Relaxed structures: Li2BaSrSb2

Films of Li2BaSrSb2 with (11-20) faces were cut to different thicknesses. Each has the bulk's composition, and bare surfaces. Indices refer to the conventional cell of the ordered crystal (P-3m1). The in-plane lattice was held at the bulk's, and all atoms relaxed.

Li2BaSrSb2 (P-3m1), relaxed in HSE06:
{"group": "P-3m1", "cell": {"a": 4.854, "c": 8.762}, "sites": [["Ba", "1a", 0, 0, 0], ["Li", "2d", "1/3", "2/3", 0.7205], ["Sb", "2d", "1/3", "2/3", 0.2639], ["Sr", "1b", 0, 0, 0.5]]}

Li2BaSrSb2 (P-3m1), relaxed in r2SCAN+D3(BJ)-ATM:
{"group": "P-3m1", "cell": {"a": 4.844, "c": 8.703}, "sites": [["Ba", "1a", 0, 0, 0], ["Li", "2d", "1/3", "2/3", 0.7191], ["Sb", "2d", "1/3", "2/3", 0.2646], ["Sr", "1b", 0, 0, 0.5]]}

The (11-20) surface of Li2BaSrSb2 (P-3m1), 4.8 Å film, relaxed in HSE06:
12
Lattice="8.7631 0 0 0 8.4066 0 0 0 15.4157" pbc="T T F"
Sr 4.382 4.203 6.309
Li 3.268 0.984 6.424
Li 5.495 7.423 6.424
Sb 6.265 1.614 6.745
Sb 2.498 6.792 6.745
Ba 0 4.203 7.071
Ba 0 0 8.345
Sb 2.498 2.589 8.671
Sb 6.265 5.818 8.671
Li 5.495 3.22 8.992
Li 3.268 5.187 8.992
Sr 4.382 0 9.107

The (11-20) surface of Li2BaSrSb2 (P-3m1), 4.8 Å film, relaxed in PBEsol:
12
Lattice="8.5347 0 0 0 8.3684 0 0 0 15.4157" pbc="T T F"
Sr 4.267 4.184 6.331
Li 3.163 0.989 6.4
Li 5.372 7.38 6.4
Sb 6.114 1.605 6.752
Sb 2.421 6.763 6.752
Ba 0 4.184 7.025
Ba 0 0 8.391
Sb 2.421 2.579 8.663
Sb 6.114 5.789 8.663
Li 5.372 3.196 9.016
Li 3.163 5.173 9.016
Sr 4.267 0 9.085

The (11-20) surface of Li2BaSrSb2 (P-3m1), 4.8 Å film, relaxed in r2SCAN:
12
Lattice="8.7916 0 0 0 8.4305 0 0 0 15.4157" pbc="T T F"
Sr 4.396 4.215 6.332
Li 3.256 0.985 6.404
Li 5.536 7.445 6.404
Sb 6.289 1.62 6.743
Sb 2.503 6.811 6.743
Ba 0 4.215 7.053
Ba 0 0 8.363
Sb 2.503 2.595 8.673
Sb 6.289 5.835 8.673
Li 5.536 3.23 9.012
Li 3.256 5.2 9.012
Sr 4.396 0 9.084

The (11-20) surface of Li2BaSrSb2 (P-3m1), 4.8 Å film, relaxed in r2SCAN+D3(BJ)-ATM:
12
Lattice="8.7094 0 0 0 8.3874 0 0 0 15.4157" pbc="T T F"
Sr 4.355 4.194 6.322
Li 3.232 0.988 6.41
Li 5.477 7.399 6.41
Sb 6.234 1.604 6.732
Sb 2.476 6.783 6.732
Ba 0 4.194 7.032
Ba 0 0 8.384
Sb 2.476 2.59 8.684
Sb 6.234 5.798 8.684
Li 5.477 3.205 9.005
Li 3.232 5.182 9.005
Sr 4.355 0 9.094

The (11-20) surface of Li2BaSrSb2 (P-3m1), 7.2 Å film, relaxed in HSE06:
18
Lattice="8.7631 0 0 0 8.4066 0 0 0 17.8315" pbc="T T F"
Li 3.36 0.949 6.045
Li 5.403 7.457 6.045
Sb 6.235 1.582 6.427
Sb 2.528 6.824 6.427
Ba 0 4.203 6.519
Sr 4.382 4.203 6.876
Ba 0 0 8.916
Sr 4.382 0 8.916
Li 6.531 2.737 8.916
Sb 2.123 2.789 8.916
Sb 6.64 5.618 8.916
Li 2.232 5.67 8.916
Sr 4.382 4.203 10.955
Ba 0 4.203 11.313
Sb 6.235 1.582 11.404
Sb 2.528 6.824 11.404
Li 3.36 0.949 11.787
Li 5.403 7.457 11.787

The (11-20) surface of Li2BaSrSb2 (P-3m1), 7.2 Å film, relaxed in PBEsol:
18
Lattice="8.5347 0 0 0 8.3684 0 0 0 17.8315" pbc="T T F"
Li 3.228 0.966 6.086
Li 5.307 7.402 6.086
Sb 6.097 1.578 6.459
Ba 0 4.184 6.5
Sb 2.438 6.791 6.459
Sr 4.267 4.184 6.903
Ba 0 0 8.916
Sr 4.267 0 8.916
Li 6.44 2.741 8.916
Sb 2.042 2.768 8.916
Li 2.095 5.628 8.916
Sb 6.492 5.601 8.916
Sr 4.267 4.184 10.928
Ba 0 4.184 11.331
Sb 6.097 1.578 11.372
Sb 2.438 6.791 11.372
Li 3.228 0.966 11.746
Li 5.307 7.402 11.746

The (11-20) surface of Li2BaSrSb2 (P-3m1), 7.2 Å film, relaxed in r2SCAN:
18
Lattice="8.7916 0 0 0 8.4305 0 0 0 17.8315" pbc="T T F"
Li 3.36 0.951 6.028
Li 5.432 7.48 6.028
Sb 6.253 1.589 6.431
Sb 2.539 6.842 6.431
Ba 0 4.215 6.505
Sr 4.396 4.215 6.88
Ba 0 0 8.916
Sr 4.396 0 8.916
Li 6.563 2.749 8.916
Sb 2.131 2.799 8.916
Sb 6.661 5.632 8.916
Li 2.229 5.681 8.916
Sr 4.396 4.215 10.951
Ba 0 4.215 11.327
Sb 6.253 1.589 11.401
Sb 2.539 6.842 11.401
Li 3.36 0.951 11.803
Li 5.432 7.48 11.803

The (11-20) surface of Li2BaSrSb2 (P-3m1), 7.2 Å film, relaxed in r2SCAN+D3(BJ)-ATM:
18
Lattice="8.7094 0 0 0 8.3874 0 0 0 17.8315" pbc="T T F"
Li 3.321 0.956 6.048
Li 5.389 7.431 6.048
Sb 6.207 1.576 6.437
Sb 2.502 6.811 6.437
Ba 0 4.194 6.493
Sr 4.355 4.194 6.882
Ba 0 0 8.916
Sr 4.355 0 8.916
Li 6.517 2.741 8.916
Sb 2.111 2.781 8.916
Li 2.192 5.647 8.916
Sb 6.598 5.607 8.916
Sr 4.355 4.194 10.95
Ba 0 4.194 11.339
Sb 6.207 1.576 11.394
Sb 2.502 6.811 11.394
Li 3.321 0.956 11.783
Li 5.389 7.431 11.783

The (11-20) surface of Li2BaSrSb2 (P-3m1), 9.7 Å film, relaxed in HSE06:
24
Lattice="8.7631 0 0 0 8.4066 0 0 0 20.2472" pbc="T T F"
Li 3.322 1.007 6.352
Li 5.442 7.399 6.352
Ba 0 4.203 6.462
Sb 6.219 1.579 6.571
Sb 2.544 6.828 6.571
Sr 4.382 4.203 6.929
Ba 0 0 8.421
Sb 2.125 2.748 8.797
Sb 6.638 5.658 8.797
Li 6.763 2.826 9.02
Li 2 5.58 9.02
Sr 4.382 0 9.171
Sr 4.382 4.203 11.076
Li 2 1.377 11.227
Li 6.763 7.029 11.227
Sb 6.638 1.455 11.45
Sb 2.125 6.952 11.45
Ba 0 4.203 11.826
Sr 4.382 0 13.318
Sb 2.544 2.625 13.676
Sb 6.219 5.782 13.676
Ba 0 0 13.785
Li 5.442 3.196 13.896
Li 3.322 5.211 13.896

The (11-20) surface of Li2BaSrSb2 (P-3m1), 9.7 Å film, relaxed in PBEsol:
24
Lattice="8.5347 0 0 0 8.3684 0 0 0 20.2472" pbc="T T F"
Li 3.205 1.02 6.383
Ba 0 4.184 6.409
Li 5.33 7.348 6.383
Sb 6.061 1.581 6.61
Sb 2.474 6.788 6.61
Sr 4.267 4.184 7.007
Ba 0 0 8.391
Sb 2.008 2.737 8.808
Sb 6.527 5.631 8.808
Li 6.764 2.829 9.035
Li 1.771 5.539 9.035
Sr 4.267 0 9.201
Sr 4.267 4.184 11.047
Li 1.771 1.355 11.213
Li 6.764 7.013 11.213
Sb 6.527 1.447 11.439
Sb 2.008 6.922 11.439
Ba 0 4.184 11.856
Sr 4.267 0 13.24
Sb 2.474 2.604 13.638
Sb 6.061 5.765 13.638
Ba 0 0 13.839
Li 5.33 3.164 13.864
Li 3.205 5.204 13.864

The (11-20) surface of Li2BaSrSb2 (P-3m1), 9.7 Å film, relaxed in r2SCAN:
24
Lattice="8.7916 0 0 0 8.4305 0 0 0 20.2472" pbc="T T F"
Li 3.329 1.007 6.318
Li 5.463 7.423 6.318
Ba 0 4.215 6.455
Sb 6.239 1.585 6.563
Sb 2.553 6.846 6.563
Sr 4.396 4.215 6.929
Ba 0 0 8.42
Sb 2.139 2.759 8.801
Sb 6.652 5.671 8.801
Li 6.777 2.834 9.017
Li 2.015 5.596 9.017
Sr 4.396 0 9.154
Sr 4.396 4.215 11.093
Li 2.015 1.381 11.23
Li 6.777 7.05 11.23
Sb 6.652 1.456 11.446
Sb 2.139 6.974 11.446
Ba 0 4.215 11.827
Sr 4.396 0 13.318
Sb 2.553 2.631 13.685
Sb 6.239 5.8 13.685
Ba 0 0 13.793
Li 5.463 3.208 13.93
Li 3.329 5.223 13.93

The (11-20) surface of Li2BaSrSb2 (P-3m1), 9.7 Å film, relaxed in r2SCAN+D3(BJ)-ATM:
24
Lattice="8.7094 0 0 0 8.3874 0 0 0 20.2472" pbc="T T F"
Li 3.293 1.01 6.339
Li 5.417 7.377 6.339
Ba 0 4.194 6.437
Sb 6.186 1.574 6.57
Sb 2.524 6.813 6.57
Sr 4.355 4.194 6.944
Ba 0 0 8.428
Sb 2.109 2.747 8.812
Sb 6.601 5.64 8.812
Li 6.747 2.823 9.019
Li 1.963 5.565 9.019
Sr 4.355 0 9.165
Sr 4.355 4.194 11.082
Li 1.963 1.371 11.228
Li 6.747 7.016 11.228
Sb 6.601 1.447 11.436
Sb 2.109 6.941 11.436
Ba 0 4.194 11.819
Sr 4.355 0 13.303
Sb 2.524 2.619 13.678
Sb 6.186 5.768 13.678
Ba 0 0 13.81
Li 5.417 3.183 13.908
Li 3.293 5.204 13.908

The (11-20) surface of Li2BaSrSb2 (P-3m1), 12.1 Å film, relaxed in HSE06:
30
Lattice="8.7631 0 0 0 8.4066 0 0 0 22.663" pbc="T T F"
Li 3.361 0.992 6.316
Li 5.402 7.415 6.316
Sb 6.224 1.579 6.491
Ba 0 4.203 6.529
Sb 2.539 6.828 6.491
Sr 4.382 4.203 6.868
Ba 0 0 8.411
Sb 2.202 2.758 8.859
Sb 6.561 5.648 8.859
Li 6.503 2.78 8.956
Li 2.26 5.627 8.956
Sr 4.382 0 9.192
Li 1.846 1.315 11.331
Sb 6.627 1.415 11.331
Ba 0 4.203 11.331
Sr 4.382 4.203 11.331
Sb 2.136 6.992 11.331
Li 6.917 7.092 11.331
Sr 4.382 0 13.471
Li 6.503 2.78 13.707
Li 2.26 5.627 13.707
Sb 2.202 2.758 13.804
Sb 6.561 5.648 13.804
Ba 0 0 14.251
Sr 4.382 4.203 15.795
Ba 0 4.203 16.134
Sb 6.224 1.579 16.172
Sb 2.539 6.828 16.172
Li 3.361 0.992 16.347
Li 5.402 7.415 16.347

The (11-20) surface of Li2BaSrSb2 (P-3m1), 12.1 Å film, relaxed in PBEsol:
30
Lattice="8.5347 0 0 0 8.3684 0 0 0 22.663" pbc="T T F"
Li 3.244 1.007 6.37
Li 5.291 7.362 6.37
Sb 6.074 1.573 6.526
Ba 0 4.184 6.538
Sb 2.46 6.795 6.526
Sr 4.267 4.184 6.892
Ba 0 0 8.395
Sb 2.137 2.739 8.879
Sb 6.397 5.629 8.879
Li 6.368 2.774 8.973
Li 2.166 5.594 8.973
Sr 4.267 0 9.236
Li 1.597 1.291 11.331
Sb 6.518 1.401 11.331
Ba 0 4.184 11.331
Sr 4.267 4.184 11.331
Sb 2.017 6.967 11.331
Li 6.938 7.077 11.331
Sr 4.267 0 13.427
Li 6.368 2.774 13.69
Li 2.166 5.594 13.69
Sb 2.137 2.739 13.784
Sb 6.397 5.629 13.784
Ba 0 0 14.268
Sr 4.267 4.184 15.771
Sb 6.074 1.573 16.137
Ba 0 4.184 16.125
Sb 2.46 6.795 16.137
Li 3.244 1.007 16.293
Li 5.291 7.362 16.293

The (11-20) surface of Li2BaSrSb2 (P-3m1), 12.1 Å film, relaxed in r2SCAN:
30
Lattice="8.7916 0 0 0 8.4305 0 0 0 22.663" pbc="T T F"
Li 3.368 0.992 6.278
Li 5.424 7.438 6.278
Sb 6.243 1.585 6.483
Ba 0 4.215 6.511
Sb 2.549 6.846 6.483
Sr 4.396 4.215 6.867
Ba 0 0 8.407
Sb 2.21 2.769 8.855
Sb 6.582 5.662 8.855
Li 6.528 2.788 8.951
Li 2.264 5.643 8.951
Sr 4.396 0 9.174
Li 1.874 1.319 11.331
Sb 6.63 1.419 11.331
Ba 0 4.215 11.331
Sr 4.396 4.215 11.331
Sb 2.162 7.011 11.331
Li 6.917 7.111 11.331
Sr 4.396 0 13.489
Li 6.528 2.788 13.712
Li 2.264 5.643 13.712
Sb 2.21 2.769 13.808
Sb 6.582 5.662 13.808
Ba 0 0 14.256
Sr 4.396 4.215 15.795
Sb 6.243 1.585 16.18
Ba 0 4.215 16.152
Sb 2.549 6.846 16.18
Li 3.368 0.992 16.385
Li 5.424 7.438 16.385

The (11-20) surface of Li2BaSrSb2 (P-3m1), 12.1 Å film, relaxed in r2SCAN+D3(BJ)-ATM:
30
Lattice="8.7094 0 0 0 8.3874 0 0 0 22.663" pbc="T T F"
Li 3.33 0.996 6.313
Li 5.38 7.391 6.313
Sb 6.193 1.573 6.496
Ba 0 4.194 6.514
Sb 2.517 6.815 6.496
Sr 4.355 4.194 6.87
Ba 0 0 8.422
Sb 2.195 2.753 8.869
Sb 6.515 5.634 8.869
Li 6.466 2.776 8.96
Li 2.243 5.611 8.96
Sr 4.355 0 9.192
Li 1.822 1.313 11.331
Sb 6.584 1.409 11.331
Ba 0 4.194 11.331
Sr 4.355 4.194 11.331
Sb 2.125 6.978 11.331
Li 6.887 7.075 11.331
Sr 4.355 0 13.471
Li 6.466 2.776 13.703
Li 2.243 5.611 13.703
Sb 2.195 2.753 13.794
Sb 6.515 5.634 13.794
Ba 0 0 14.24
Sr 4.355 4.194 15.793
Ba 0 4.194 16.149
Sb 6.193 1.573 16.167
Sb 2.517 6.815 16.167
Li 3.33 0.996 16.35
Li 5.38 7.391 16.35
